Relaxed structures: WIr2Al

The outermost plane of Al on both faces of a (110) film of WIr2Al was replaced by Ni, Cu or Ag. The film has 20 atoms in its cell. They relaxed, at the in-plane lattice that an earlier step gave it.

A (110) film of WIr2Al, about 10 Å thick, relaxed in PBEsol:
20
Lattice="7.0122 0 0 0 4.0013 0 0 0 20.9977" pbc="T T F"
Al 3.506 0 6.204
Ir 1.891 2.001 6.58
Ir 5.122 2.001 6.58
W 0 0 6.67
Ir 1.862 0 8.511
Ir 5.15 0 8.511
W 0 2.001 8.453
Al 3.506 2.001 8.453
W 0 0 10.499
Al 3.506 0 10.499
Ir 1.854 2.001 10.499
Ir 5.158 2.001 10.499
Ir 1.862 0 12.487
Ir 5.15 0 12.487
W 0 2.001 12.545
Al 3.506 2.001 12.545
W 0 0 14.328
Ir 1.891 2.001 14.418
Ir 5.122 2.001 14.418
Al 3.506 0 14.794

A (110) film of WIr2Al, about 10 Å thick, relaxed in r2SCAN:
20
Lattice="7.0122 0 0 0 4.0013 0 0 0 20.9977" pbc="T T F"
Al 3.506 0 6.2
Ir 1.904 2.001 6.557
Ir 5.108 2.001 6.557
W 0 0 6.655
W 0 2.001 8.434
Al 3.506 2.001 8.444
Ir 1.878 0 8.502
Ir 5.134 0 8.502
W 0 0 10.499
Al 3.506 0 10.499
Ir 1.864 2.001 10.499
Ir 5.148 2.001 10.499
Ir 1.878 0 12.496
Ir 5.134 0 12.496
W 0 2.001 12.563
Al 3.506 2.001 12.554
W 0 0 14.343
Ir 1.904 2.001 14.441
Ir 5.108 2.001 14.441
Al 3.506 0 14.798

A (110) film of WIr2Al, about 10 Å thick, with Ni for the outermost Al, relaxed in PBEsol:
20
Lattice="7.0122 0 0 0 4.0013 0 0 0 21.5898" pbc="T T F"
Ni 3.506 0 6.739
Ir 1.834 2.001 6.892
Ir 5.178 2.001 6.892
W 0 0 6.979
Al 3.506 2.001 8.709
Ir 1.852 0 8.799
Ir 5.16 0 8.799
W 0 2.001 8.787
W 0 0 10.795
Al 3.506 0 10.795
Ir 1.88 2.001 10.795
Ir 5.132 2.001 10.795
Ir 1.852 0 12.791
Ir 5.16 0 12.791
W 0 2.001 12.803
Al 3.506 2.001 12.881
W 0 0 14.61
Ir 1.834 2.001 14.698
Ir 5.178 2.001 14.698
Ni 3.506 0 14.851

A (110) film of WIr2Al, about 10 Å thick, with Ni for the outermost Al, relaxed in r2SCAN:
20
Lattice="7.0122 0 0 0 4.0013 0 0 0 21.5898" pbc="T T F"
Ni 3.506 0 6.706
Ir 1.845 2.001 6.869
Ir 5.167 2.001 6.869
W 0 0 6.966
Al 3.506 2.001 8.703
Ir 1.867 0 8.791
Ir 5.146 0 8.791
W 0 2.001 8.769
W 0 0 10.795
Al 3.506 0 10.795
Ir 1.887 2.001 10.795
Ir 5.125 2.001 10.795
Ir 1.867 0 12.799
Ir 5.146 0 12.799
W 0 2.001 12.821
Al 3.506 2.001 12.887
W 0 0 14.624
Ir 1.845 2.001 14.721
Ir 5.167 2.001 14.721
Ni 3.506 0 14.884

A (110) film of WIr2Al, about 10 Å thick, with Cu for the outermost Al, relaxed in PBEsol:
20
Lattice="7.0122 0 0 0 4.0013 0 0 0 21.5898" pbc="T T F"
Cu 3.506 0 6.646
Ir 1.716 2.001 6.844
Ir 5.297 2.001 6.844
W 0 0 7.023
Al 3.506 2.001 8.599
Ir 1.865 0 8.804
Ir 5.147 0 8.804
W 0 2.001 8.863
W 0 0 10.795
Al 3.506 0 10.795
Ir 1.917 2.001 10.795
Ir 5.096 2.001 10.795
W 0 2.001 12.727
Ir 1.865 0 12.786
Ir 5.147 0 12.786
Al 3.506 2.001 12.991
W 0 0 14.566
Ir 1.716 2.001 14.745
Ir 5.297 2.001 14.745
Cu 3.506 0 14.943

A (110) film of WIr2Al, about 10 Å thick, with Cu for the outermost Al, relaxed in r2SCAN:
20
Lattice="7.0122 0 0 0 4.0013 0 0 0 21.5898" pbc="T T F"
Cu 3.506 0 6.61
Ir 1.715 2.001 6.82
Ir 5.297 2.001 6.82
W 0 0 7.018
Al 3.506 2.001 8.585
Ir 1.882 0 8.795
Ir 5.131 0 8.795
W 0 2.001 8.858
W 0 0 10.795
Al 3.506 0 10.795
Ir 1.927 2.001 10.795
Ir 5.085 2.001 10.795
W 0 2.001 12.732
Ir 1.882 0 12.795
Ir 5.131 0 12.795
Al 3.506 2.001 13.005
W 0 0 14.571
Ir 1.715 2.001 14.77
Ir 5.297 2.001 14.77
Cu 3.506 0 14.98

A (110) film of WIr2Al, about 10 Å thick, with Ag for the outermost Al, relaxed in PBEsol:
20
Lattice="7.0122 0 0 0 4.0013 0 0 0 21.5898" pbc="T T F"
Ag 3.506 0 6.28
Ir 1.621 2.001 6.815
Ir 5.391 2.001 6.815
W 0 0 7.043
Al 3.506 2.001 8.517
Ir 1.872 0 8.806
Ir 5.14 0 8.806
W 0 2.001 8.912
W 0 0 10.795
Al 3.506 0 10.795
Ir 1.934 2.001 10.795
Ir 5.078 2.001 10.795
W 0 2.001 12.677
Ir 1.872 0 12.783
Ir 5.14 0 12.783
Al 3.506 2.001 13.072
W 0 0 14.547
Ir 1.621 2.001 14.774
Ir 5.391 2.001 14.774
Ag 3.506 0 15.31

A (110) film of WIr2Al, about 10 Å thick, with Ag for the outermost Al, relaxed in r2SCAN:
20
Lattice="7.0122 0 0 0 4.0013 0 0 0 21.5898" pbc="T T F"
Ag 3.506 0 6.168
Ir 1.62 2.001 6.793
Ir 5.392 2.001 6.793
W 0 0 7.039
Al 3.506 2.001 8.505
Ir 1.887 0 8.797
Ir 5.125 0 8.797
W 0 2.001 8.91
W 0 0 10.795
Al 3.506 0 10.795
Ir 1.943 2.001 10.795
Ir 5.069 2.001 10.795
W 0 2.001 12.679
Ir 1.887 0 12.793
Ir 5.125 0 12.793
Al 3.506 2.001 13.085
W 0 0 14.551
Ir 1.62 2.001 14.797
Ir 5.392 2.001 14.797
Ag 3.506 0 15.422
